Relaxed structures: Na2PtC6N6

Biaxial strain was applied to Na2PtC6N6 in the (0001) plane. Positive strain is tensile. The atoms and the rest of the lattice relaxed, so that the only stress is the imposed one.

Na2PtC6N6 (P-31m), relaxed in HSE06 (VASP):
{"group": "P-31m", "cell": {"a": 6.691, "c": 6.728}, "sites": [["C", "6k", 0, 0.2407, 0.3228], ["N", "6k", 0, 0.3735, 0.213], ["Na", "2c", "1/3", "2/3", 0], ["Pt", "1b", 0, 0, 0.5]]}

Na2PtC6N6 (P-31m), +0.5% biaxial strain in the (0001) plane, relaxed in HSE06 (VASP):
{"group": "P-31m", "cell": {"a": 6.725, "c": 6.695}, "sites": [["C", "6k", 0, 0.2399, 0.3224], ["N", "6k", 0, 0.3726, 0.2127], ["Na", "2c", "1/3", "2/3", 0], ["Pt", "1b", 0, 0, 0.5]]}

Na2PtC6N6 (P-31m), +0.5% biaxial strain in the (0001) plane, relaxed in PBEsol (VASP):
{"group": "P-31m", "cell": {"a": 6.65, "c": 6.726}, "sites": [["C", "6k", 0, 0.2417, 0.3231], ["N", "6k", 0, 0.3765, 0.2123], ["Na", "2c", "1/3", "2/3", 0], ["Pt", "1b", 0, 0, 0.5]]}

Na2PtC6N6 (P-31m), +0.5% biaxial strain in the (0001) plane, relaxed in r2SCAN (VASP):
{"group": "P-31m", "cell": {"a": 6.604, "c": 6.705}, "sites": [["C", "6k", 0, 0.2452, 0.3228], ["N", "6k", 0, 0.3812, 0.2132], ["Na", "2c", "1/3", "2/3", 0], ["Pt", "1b", 0, 0, 0.5]]}

Na2PtC6N6 (P-31m), +1% biaxial strain in the (0001) plane, relaxed in HSE06 (VASP):
{"group": "P-31m", "cell": {"a": 6.758, "c": 6.663}, "sites": [["C", "6k", 0, 0.239, 0.3219], ["N", "6k", 0, 0.3716, 0.2124], ["Na", "2c", "1/3", "2/3", 0], ["Pt", "1b", 0, 0, 0.5]]}

Na2PtC6N6 (P-31m), +1% biaxial strain in the (0001) plane, relaxed in PBEsol (VASP):
{"group": "P-31m", "cell": {"a": 6.683, "c": 6.694}, "sites": [["C", "6k", 0, 0.2408, 0.3226], ["N", "6k", 0, 0.3755, 0.2119], ["Na", "2c", "1/3", "2/3", 0], ["Pt", "1b", 0, 0, 0.5]]}

Na2PtC6N6 (P-31m), +1% biaxial strain in the (0001) plane, relaxed in r2SCAN (VASP):
{"group": "P-31m", "cell": {"a": 6.637, "c": 6.672}, "sites": [["C", "6k", 0, 0.2443, 0.3223], ["N", "6k", 0, 0.3803, 0.2129], ["Na", "2c", "1/3", "2/3", 0], ["Pt", "1b", 0, 0, 0.5]]}

Na2PtC6N6 (P-31m), +1.5% biaxial strain in the (0001) plane, relaxed in HSE06 (VASP):
{"group": "P-31m", "cell": {"a": 6.792, "c": 6.63}, "sites": [["C", "6k", 0, 0.2381, 0.3213], ["N", "6k", 0, 0.3706, 0.212], ["Na", "2c", "1/3", "2/3", 0], ["Pt", "1b", 0, 0, 0.5]]}

Na2PtC6N6 (P-31m), +1.5% biaxial strain in the (0001) plane, relaxed in PBEsol (VASP):
{"group": "P-31m", "cell": {"a": 6.716, "c": 6.662}, "sites": [["C", "6k", 0, 0.2399, 0.3221], ["N", "6k", 0, 0.3745, 0.2115], ["Na", "2c", "1/3", "2/3", 0], ["Pt", "1b", 0, 0, 0.5]]}

Na2PtC6N6 (P-31m), +1.5% biaxial strain in the (0001) plane, relaxed in r2SCAN (VASP):
{"group": "P-31m", "cell": {"a": 6.67, "c": 6.644}, "sites": [["C", "6k", 0, 0.2433, 0.3217], ["N", "6k", 0, 0.3791, 0.2125], ["Na", "2c", "1/3", "2/3", 0], ["Pt", "1b", 0, 0, 0.5]]}

Na2PtC6N6 (P-31m), +1.5% biaxial strain in the (0001) plane, other dimensions held, relaxed in HSE06 (VASP):
{"group": "P-31m", "cell": {"a": 6.792, "c": 6.728}, "sites": [["C", "6k", 0, 0.2374, 0.3224], ["N", "6k", 0, 0.3681, 0.2124], ["Na", "2c", "1/3", "2/3", 0], ["Pt", "1b", 0, 0, 0.5]]}

Na2PtC6N6 (P-31m), +1.5% biaxial strain in the (0001) plane, other dimensions held, relaxed in PBEsol (VASP):
{"group": "P-31m", "cell": {"a": 6.716, "c": 6.759}, "sites": [["C", "6k", 0, 0.239, 0.323], ["N", "6k", 0, 0.3716, 0.2115], ["Na", "2c", "1/3", "2/3", 0], ["Pt", "1b", 0, 0, 0.5]]}

Na2PtC6N6 (P-31m), +1.5% biaxial strain in the (0001) plane, other dimensions held, relaxed in r2SCAN (VASP):
{"group": "P-31m", "cell": {"a": 6.67, "c": 6.738}, "sites": [["C", "6k", 0, 0.2425, 0.3226], ["N", "6k", 0, 0.3763, 0.2123], ["Na", "2c", "1/3", "2/3", 0], ["Pt", "1b", 0, 0, 0.5]]}
